Crystal record: Au2Ga2S3Se (Pm)

This crystal was built from In2Ga2S3Se (Pm; itself made from InS by substitution) by replacing In by Au.

GPAW relaxed the cell in PBE, with GPAW's PBE PAW data sets, plane waves to 550 eV, Gaussian smearing of 0.1 eV. A copy was also relaxed with the machine-learned potential PET-MAD-S 1.6.

Computing times, on virtual CPUs of a shared server
Method | k-points | One run
PBE (GPAW) | 8×10×4 | 3 min on 4 CPUs
PET-MAD-S 1.6 | n/a | under 1 s on 1 CPU
One run is the wall time to compute the 8-atom cell from scratch, at fixed geometry with those k-points, plus any analysis of its bands, orbitals and charges, which differs between methods.

The cell's proportions changed by 34% as it relaxed. A machine-learned potential finds that this structure, once disturbed, distorts and gains at least 86 meV per atom. The density of states is a broadened average over interpolated bands, and can be 20% or more from the value at the Fermi level itself. The formation energy's elemental references include the S8 molecule.

data_Au2Ga2S3Se
_symmetry_space_group_name_H-M 'Pm'
_symmetry_Int_Tables_number 6
_cell_length_a 3.877
_cell_length_b 3.758
_cell_length_c 10.676
_cell_angle_alpha 90
_cell_angle_beta 90.36
_cell_angle_gamma 90
loop_
_atom_site_label
_atom_site_fract_x
_atom_site_fract_y
_atom_site_fract_z
S1 0.4564 0.5 0.1563
S2 0.9846 0 0.6382
S3 0.9592 0 0.3436
Ga1 0.573 0.5 0.3791
Ga2 0.0692 0 0.122
Se1 0.4865 0.5 0.863
Au1 0.4847 0.5 0.6158
Au2 0.9864 0 0.882

Property | PBE | PET-MAD-S 1.6
Formation energy (eV/atom) | −0.181 | −0.252
Volume per atom (Å³) | 19.44 | 19.19
Bulk modulus (GPa) | n/a | 74
Density of states at E_F (states/eV per atom) | 0.26 | n/a

It has no band gap in PBE.

At 0 K, PET-MAD-S 1.6 finds it unstable, with imaginary vibration in a supercell of 32 atoms (down to 255i cm⁻¹).